Relaxed structures: Sc3CoC4

Films of Sc3CoC4 with (100) faces were cut to different thicknesses. Each has the bulk's composition, and bare surfaces. The in-plane lattice was held at the bulk's, and all atoms relaxed.

Sc3CoC4 (Immm), relaxed in LDA (VASP):
{"group": "Immm", "cell": {"a": 3.377, "b": 4.261, "c": 11.742}, "sites": [["C", "8l", 0, 0.1692, 0.3774], ["Co", "2b", 0, 0.5, 0.5], ["Sc", "2d", 0, 0.5, 0], ["Sc", "4i", 0, 0, 0.1883]]}

The (100) surface of Sc3CoC4 (Immm), 5.1 Å film, relaxed in LDA (VASP):
24
Lattice="11.7425 0 0 0 4.2612 0 0 0 16.377" pbc="T T F"
Co 0 0 6.523
C 1.392 1.459 6.542
C 10.351 1.459 6.542
C 1.392 2.802 6.542
C 10.351 2.802 6.542
Sc 5.871 0 6.597
Sc 3.568 2.131 6.56
Sc 8.175 2.131 6.56
Sc 2.139 0 8.188
Sc 9.604 0 8.188
C 4.413 0.739 8.188
C 7.329 0.739 8.188
Sc 0 2.131 8.188
Co 5.871 2.131 8.188
C 4.413 3.522 8.188
C 7.329 3.522 8.188
Sc 5.871 0 9.78
C 1.392 1.459 9.835
C 10.351 1.459 9.835
Sc 3.568 2.131 9.817
Sc 8.175 2.131 9.817
C 1.392 2.802 9.835
C 10.351 2.802 9.835
Co 0 0 9.854

The (100) surface of Sc3CoC4 (Immm), 6.8 Å film, relaxed in LDA (VASP):
32
Lattice="11.7425 0 0 0 4.2612 0 0 0 18.0655" pbc="T T F"
Sc 5.871 0 6.406
Sc 3.439 2.131 6.48
Sc 8.303 2.131 6.48
C 1.315 1.458 6.75
C 10.427 1.458 6.75
C 1.315 2.803 6.75
C 10.427 2.803 6.75
Co 0 0 6.782
Co 5.871 2.131 7.84
C 4.388 0.733 7.954
C 7.355 0.733 7.954
C 4.388 3.529 7.954
C 7.355 3.529 7.954
Sc 2.163 0 8.243
Sc 9.579 0 8.243
Sc 0 2.131 8.51
Sc 5.871 0 9.556
Sc 3.708 2.131 9.822
Sc 8.035 2.131 9.822
C 1.484 1.398 10.112
C 10.259 1.398 10.112
C 1.484 2.863 10.112
C 10.259 2.863 10.112
Co 0 0 10.226
C 4.556 0.673 11.316
C 7.187 0.673 11.316
Co 5.871 2.131 11.283
C 4.556 3.589 11.316
C 7.187 3.589 11.316
Sc 2.432 0 11.585
Sc 9.311 0 11.585
Sc 0 2.131 11.659

The (100) surface of Sc3CoC4 (Immm), 8.4 Å film, relaxed in LDA (VASP):
40
Lattice="11.7425 0 0 0 4.2612 0 0 0 19.754" pbc="T T F"
Sc 5.871 0 6.55
Sc 3.555 2.131 6.539
Sc 8.187 2.131 6.539
Co 0 0 6.632
C 1.374 1.461 6.601
C 10.368 1.461 6.601
C 1.374 2.801 6.601
C 10.368 2.801 6.601
C 4.431 0.732 8.128
C 7.312 0.732 8.128
Co 5.871 2.131 8.092
C 4.431 3.529 8.128
C 7.312 3.529 8.128
Sc 2.197 0 8.158
Sc 9.545 0 8.158
Sc 0 2.131 8.295
Co 0 0 9.877
Sc 5.871 0 9.877
C 1.489 1.406 9.877
C 10.254 1.406 9.877
Sc 3.682 2.131 9.877
Sc 8.06 2.131 9.877
C 1.489 2.856 9.877
C 10.254 2.856 9.877
Sc 0 2.131 11.459
Sc 2.197 0 11.596
Sc 9.545 0 11.596
C 4.431 0.732 11.626
C 7.312 0.732 11.626
C 4.431 3.529 11.626
C 7.312 3.529 11.626
Co 5.871 2.131 11.662
Co 0 0 13.122
Sc 5.871 0 13.204
C 1.374 1.461 13.153
C 10.368 1.461 13.153
Sc 3.555 2.131 13.215
Sc 8.187 2.131 13.215
C 1.374 2.801 13.153
C 10.368 2.801 13.153
